Crystal record: Cd3Hg3S5Se (Cm)

This crystal was derived from Cd3Zn3S5Se (Cm; itself made from ZnS by substitution) by replacing Zn by Hg.

Method
The geometry is from PBEsol (VASP, 500 eV cutoff) under symmetry constraints. Single-point runs followed with mBJ (VASP). Values from the machine-learned potential PET-OMat-S follow a separate relaxation.

Computing times, on virtual CPUs of a shared server
Method | k-points | One run
PBEsol (VASP) | 8×5×8 | 3.4 min on 12 CPUs
mBJ (VASP) | 8×5×8 | 4.2 min on 16 CPUs
PET-OMat-S | n/a | under 1 s on 1 CPU
One run is the wall time to compute the 12-atom cell from scratch, at fixed geometry with those k-points, plus any analysis of its bands, orbitals and charges, which differs between methods.

Spin-orbit coupling is left out of the properties listed below, though the crystal holds Hg. The formation energy's elemental references include the S8 molecule.

Structure
data_Cd3Hg3S5Se
_symmetry_space_group_name_H-M 'Cm'
_symmetry_Int_Tables_number 8
_cell_length_a 20.591
_cell_length_b 4.178
_cell_length_c 7.232
_cell_angle_alpha 90
_cell_angle_beta 96.71
_cell_angle_gamma 90
loop_
_atom_site_label
_atom_site_fract_x
_atom_site_fract_y
_atom_site_fract_z
S1 0.8763 0 0.9578
S2 0.2083 0 0.7362
S3 0.5403 0 0.8461
S4 0.3762 0 0.4596
S5 0.038 0 0.3463
Hg1 0.6651 0 0.8813
Hg2 0.3333 0 0.7784
Hg3 0.1623 0 0.3946
Se1 0.7103 0 0.2368
Cd1 0.4999 0 0.5018
Cd2 0.0007 0 0.998
Cd3 0.8393 0 0.2798

Properties
Property | Method and value
Band gap (eV) | PBEsol gives 0.00, mBJ gives 1.19
Formation energy (eV/atom) | PBEsol gives −0.391, PET-OMat-S gives −0.387
Volume per atom (Å³) | PBEsol gives 25.75, PET-OMat-S gives 27.18
Bulk modulus (GPa) | PET-OMat-S gives 50

It has no band gap in PBEsol.

Stability
At 0 K, PET-OMat-S finds no imaginary vibration in a supercell of 24 atoms.